Relaxed structures: BeAg2SnS4

Films of BeAg2SnS4 with (100) faces were cut to different thicknesses. Each has the bulk's composition, and bare surfaces. The in-plane lattice was held at the bulk's, and all atoms relaxed.

The (100) surface of BeAg2SnS4 (I-4), 5.6 Å film, relaxed in HSE06:
16
Lattice="10.343 0 0 0 5.7417 0 0 0 18.3472" pbc="T T F"
S 10.32 0.676 6.459
S 0.072 2.754 6.783
Sn 8.021 1.295 7.415
Ag 1.796 5.486 7.874
Ag 5.235 3.029 8.064
S 3.858 1.135 8.581
S 6.756 4.815 8.577
Be 0.143 2.791 8.823
Be 5.315 0.08 9.524
S 9.029 1.736 9.767
S 1.585 3.798 9.771
Ag 0.063 5.583 10.284
Ag 6.968 3.126 10.474
Sn 2.849 1.576 10.932
S 5.243 0.117 11.564
S 5.148 2.195 11.888

The (100) surface of BeAg2SnS4 (I-4), 5.6 Å film, relaxed in PBEsol:
16
Lattice="10.3877 0 0 0 5.6268 0 0 0 18.3472" pbc="T T F"
S 0.024 0.748 6.516
S 0.082 2.836 6.933
Sn 8.099 1.391 7.492
Ag 1.67 5.342 7.954
Ag 5.306 2.866 8.059
S 3.838 1.054 8.449
S 6.819 4.664 8.443
Be 0.132 2.808 8.981
Be 5.325 0.005 9.366
S 9.032 1.76 9.898
S 1.626 3.776 9.904
Ag 0.112 5.574 10.288
Ag 6.863 3.098 10.394
Sn 2.905 1.422 10.855
S 5.276 5.605 11.415
S 5.218 2.065 11.831

The (100) surface of BeAg2SnS4 (I-4), 5.6 Å film, relaxed in r2SCAN:
16
Lattice="10.3216 0 0 0 5.7342 0 0 0 18.3472" pbc="T T F"
S 0.021 0.664 6.483
S 0.205 2.743 6.864
Sn 8.024 1.345 7.381
Ag 1.718 5.382 7.957
Ag 5.163 3.022 8.084
S 6.726 4.818 8.43
S 3.792 1.121 8.565
Be 0.155 2.776 8.907
Be 5.316 0.091 9.44
S 8.953 1.746 9.782
S 1.565 3.783 9.918
Ag 0.003 5.579 10.263
Ag 6.879 3.219 10.39
Sn 2.864 1.522 10.966
S 5.365 0.124 11.484
S 5.182 2.203 11.864

The (100) surface of BeAg2SnS4 (I-4), 8.4 Å film, relaxed in HSE06:
24
Lattice="10.343 0 0 0 5.7417 0 0 0 21.1606" pbc="T T F"
S 0.295 0.875 6.034
S 9.865 2.823 6.125
Sn 8.156 0.812 7.059
Ag 1.99 0.622 7.787
Be 10.321 2.791 8.11
Ag 5.231 3.005 8.626
S 1.368 4.041 8.879
S 6.535 4.87 9.098
S 9.191 1.583 9.188
S 3.865 1.198 9.343
Ag 0.188 0 10.58
Be 5.432 0 10.58
Sn 2.607 2.871 10.58
Ag 7.427 2.871 10.58
S 3.865 4.544 11.818
S 9.191 4.159 11.973
S 6.535 0.872 12.063
S 1.368 1.701 12.282
Ag 5.231 2.737 12.534
Be 10.321 2.95 13.05
Ag 1.99 5.12 13.374
Sn 8.156 4.929 14.101
S 9.865 2.918 15.036
S 0.295 4.866 15.127

The (100) surface of BeAg2SnS4 (I-4), 8.4 Å film, relaxed in PBEsol:
24
Lattice="10.3877 0 0 0 5.6268 0 0 0 21.1606" pbc="T T F"
S 0.267 1.031 6.183
S 9.748 2.929 6.274
Sn 8.132 0.806 7.221
Ag 1.805 0.695 8.027
Be 0.019 2.672 8.178
Ag 5.334 2.883 8.714
S 1.436 3.963 8.878
S 6.599 4.754 9.133
S 3.939 1.102 9.288
S 9.252 1.52 9.333
Ag 0.363 0 10.58
Be 5.417 0 10.58
Sn 2.737 2.813 10.58
Ag 7.491 2.813 10.58
S 9.252 4.107 11.828
S 3.939 4.525 11.872
S 6.599 0.873 12.028
S 1.436 1.664 12.283
Ag 5.334 2.743 12.446
Be 0.019 2.955 12.982
Ag 1.805 4.932 13.133
Sn 8.132 4.821 13.939
S 9.748 2.698 14.886
S 0.267 4.596 14.978

The (100) surface of BeAg2SnS4 (I-4), 8.4 Å film, relaxed in r2SCAN:
24
Lattice="10.3216 0 0 0 5.7342 0 0 0 21.1606" pbc="T T F"
S 0.245 0.939 6.052
S 9.791 2.894 6.173
Sn 8.077 0.86 7.117
Ag 1.887 0.668 7.854
Be 10.287 2.819 8.151
Ag 5.284 2.966 8.662
S 1.41 4.043 8.867
S 6.554 4.86 9.102
S 9.194 1.572 9.237
S 3.883 1.17 9.317
Ag 0.294 0 10.58
Be 5.426 0 10.58
Sn 2.655 2.867 10.58
Ag 7.424 2.867 10.58
S 3.883 4.564 11.843
S 9.194 4.162 11.923
S 6.554 0.875 12.059
S 1.41 1.692 12.293
Ag 5.284 2.768 12.499
Be 10.287 2.915 13.01
Ag 1.887 5.066 13.307
Sn 8.077 4.874 14.043
S 9.791 2.84 14.987
S 0.245 4.795 15.109

The (100) surface of BeAg2SnS4 (I-4), 11.3 Å film, relaxed in HSE06:
32
Lattice="10.343 0 0 0 5.7417 0 0 0 23.974" pbc="T T F"
S 0.256 0.888 6.044
S 9.918 2.869 6.184
Sn 8.114 0.934 7.041
Ag 1.924 0.555 7.817
Be 0.015 2.763 8.171
Ag 5.237 2.977 8.602
S 1.41 3.987 8.95
S 6.497 4.914 8.975
S 9.197 1.538 9.211
S 3.821 1.203 9.331
Ag 7.647 3.181 10.406
Be 5.252 5.673 10.411
Ag 0.142 5.564 10.566
Sn 2.601 2.816 10.714
S 4.037 4.454 11.717
S 6.333 1.233 11.76
S 1.161 1.638 12.214
S 9.209 4.159 12.257
Sn 7.772 0.055 13.26
Ag 5.313 3.048 13.408
Be 0.08 2.939 13.563
Ag 2.476 5.432 13.568
S 8.993 1.668 14.643
S 4.026 1.333 14.763
S 1.325 3.699 14.999
S 6.582 4.626 15.024
Ag 0.065 5.636 15.372
Be 5.186 0.108 15.803
Ag 7.095 2.316 16.157
Sn 2.943 1.937 16.933
S 4.747 0.002 17.79
S 5.428 1.983 17.93

The (100) surface of BeAg2SnS4 (I-4), 11.3 Å film, relaxed in PBEsol:
32
Lattice="10.3877 0 0 0 5.6268 0 0 0 23.974" pbc="T T F"
S 0.147 1.053 6.255
S 9.767 3.014 6.375
Sn 8.005 1.014 7.302
Ag 1.738 0.656 8.058
Be 0.037 2.658 8.259
Ag 5.393 2.838 8.731
S 1.503 3.904 8.922
S 6.609 4.783 9.084
S 3.886 1.125 9.311
S 9.242 1.521 9.414
Ag 0.251 5.393 10.511
Be 5.298 5.56 10.458
Ag 7.649 3.073 10.56
Sn 2.69 2.762 10.732
S 6.357 1.252 11.805
S 4.141 4.371 11.792
S 1.163 1.561 12.169
S 9.335 4.069 12.182
Sn 7.884 0.052 13.242
Ag 2.455 5.368 13.414
Be 0.104 2.88 13.516
Ag 5.445 3.047 13.463
S 4.048 1.293 14.56
S 9.079 1.689 14.663
S 1.416 3.657 14.891
S 6.697 4.536 15.052
Ag 0.199 5.602 15.243
Be 5.231 0.155 15.715
Ag 6.932 2.157 15.916
Sn 2.811 1.799 16.672
S 4.573 5.427 17.599
S 5.341 1.76 17.719

The (100) surface of BeAg2SnS4 (I-4), 11.3 Å film, relaxed in r2SCAN:
32
Lattice="10.3216 0 0 0 5.7342 0 0 0 23.974" pbc="T T F"
S 0.126 0.963 6.098
S 9.796 2.963 6.253
Sn 7.966 1.019 7.171
Ag 1.786 0.616 7.887
Be 10.313 2.799 8.214
Ag 5.347 2.898 8.641
S 1.481 3.971 8.909
S 6.558 4.874 9.009
S 3.844 1.161 9.295
S 9.181 1.569 9.297
Be 5.275 5.654 10.409
Ag 7.612 3.158 10.535
Ag 0.209 5.527 10.493
Sn 2.651 2.797 10.701
S 4.102 4.419 11.726
S 6.326 1.235 11.789
S 1.165 1.632 12.185
S 9.262 4.182 12.248
Sn 7.812 0.071 13.273
Ag 2.451 5.444 13.439
Ag 5.37 3.074 13.481
Be 0.114 2.947 13.565
S 4.02 1.298 14.677
S 9.005 1.707 14.679
S 1.397 3.727 14.965
S 6.642 4.63 15.065
Ag 0.186 5.703 15.333
Be 5.152 0.068 15.76
Ag 6.947 2.251 16.087
Sn 2.805 1.848 16.803
S 4.636 5.638 17.721
S 5.287 1.904 17.876

The (100) surface of BeAg2SnS4 (I-4), 14.1 Å film, relaxed in HSE06:
40
Lattice="10.343 0 0 0 5.7417 0 0 0 26.7874" pbc="T T F"
S 0.266 0.914 6.009
S 9.9 2.885 6.149
Sn 8.12 0.93 7.011
Ag 1.942 0.591 7.774
Be 0.008 2.776 8.133
Ag 5.249 2.969 8.57
S 1.388 4.026 8.906
S 6.496 4.912 8.949
S 9.198 1.548 9.176
S 3.831 1.201 9.31
Ag 7.606 3.142 10.387
Be 5.282 5.656 10.419
Sn 2.616 2.858 10.636
Ag 0.067 5.541 10.557
S 4.076 4.425 11.71
S 6.361 1.181 11.78
S 1.165 1.666 12.12
S 9.12 4.155 12.228
Ag 2.65 0 13.394
Sn 7.718 0 13.394
Ag 5.292 2.871 13.394
Be 10.306 2.871 13.394
S 9.12 1.586 14.559
S 1.165 4.076 14.667
S 6.361 4.561 15.008
S 4.076 1.317 15.077
Ag 0.067 0.2 16.231
Sn 2.616 2.884 16.152
Be 5.282 0.085 16.369
Ag 7.606 2.6 16.401
S 3.831 4.541 17.477
S 9.198 4.194 17.611
S 6.496 0.829 17.838
S 1.388 1.716 17.881
Ag 5.249 2.773 18.218
Be 0.008 2.966 18.655
Ag 1.942 5.151 19.014
Sn 8.12 4.812 19.776
S 9.9 2.857 20.638
S 0.266 4.828 20.778

The (100) surface of BeAg2SnS4 (I-4), 14.1 Å film, relaxed in PBEsol:
40
Lattice="10.3877 0 0 0 5.6268 0 0 0 26.7874" pbc="T T F"
S 0.158 1.071 6.249
S 9.742 3.017 6.365
Sn 8.01 0.996 7.291
Ag 1.736 0.678 8.061
Be 0.022 2.658 8.245
Ag 5.371 2.834 8.721
S 1.45 3.942 8.924
S 6.579 4.783 9.063
S 3.876 1.126 9.326
S 9.236 1.516 9.404
Ag 7.624 3.06 10.52
Be 5.306 5.546 10.484
Ag 0.193 5.39 10.564
Sn 2.687 2.806 10.694
S 6.401 1.2 11.804
S 4.147 4.364 11.813
S 1.196 1.58 12.146
S 9.233 4.065 12.192
Ag 2.67 0 13.394
Sn 7.81 0 13.394
Be 0.01 2.813 13.394
Ag 5.359 2.813 13.394
S 9.233 1.561 14.596
S 1.196 4.047 14.641
S 4.147 1.262 14.975
S 6.401 4.427 14.983
Sn 2.687 2.821 16.094
Ag 0.193 0.237 16.224
Be 5.306 0.081 16.304
Ag 7.624 2.566 16.268
S 9.236 4.11 17.383
S 3.876 4.501 17.461
S 6.579 0.844 17.724
S 1.45 1.685 17.863
Ag 5.371 2.792 18.066
Be 0.022 2.969 18.542
Ag 1.736 4.949 18.727
Sn 8.01 4.631 19.496
S 9.742 2.61 20.422
S 0.158 4.555 20.539

The (100) surface of BeAg2SnS4 (I-4), 14.1 Å film, relaxed in r2SCAN:
40
Lattice="10.3216 0 0 0 5.7342 0 0 0 26.7874" pbc="T T F"
S 0.145 0.987 6.052
S 9.783 2.975 6.218
Sn 7.98 1.01 7.126
Ag 1.801 0.648 7.84
Be 10.298 2.813 8.181
Ag 5.327 2.906 8.602
S 1.428 4.026 8.887
S 6.533 4.881 8.972
S 3.837 1.171 9.274
S 9.183 1.563 9.255
Be 5.284 5.645 10.411
Ag 7.567 3.119 10.467
Ag 0.139 5.524 10.538
Sn 2.649 2.846 10.63
S 4.105 4.419 11.72
S 6.356 1.182 11.785
S 1.199 1.645 12.125
S 9.149 4.153 12.215
Ag 2.686 0 13.394
Sn 7.741 0 13.394
Be 0.003 2.867 13.394
Ag 5.315 2.867 13.394
S 9.149 1.581 14.572
S 1.199 4.089 14.663
S 6.356 4.553 15.002
S 4.105 1.315 15.067
Ag 0.139 0.21 16.249
Sn 2.649 2.888 16.158
Ag 7.567 2.615 16.321
Be 5.284 0.089 16.376
S 9.183 4.171 17.532
S 3.837 4.563 17.513
S 6.533 0.853 17.816
S 1.428 1.709 17.9
Ag 5.327 2.828 18.185
Be 10.298 2.921 18.607
Ag 1.801 5.086 18.948
Sn 7.98 4.724 19.662
S 9.783 2.76 20.57
S 0.145 4.748 20.735
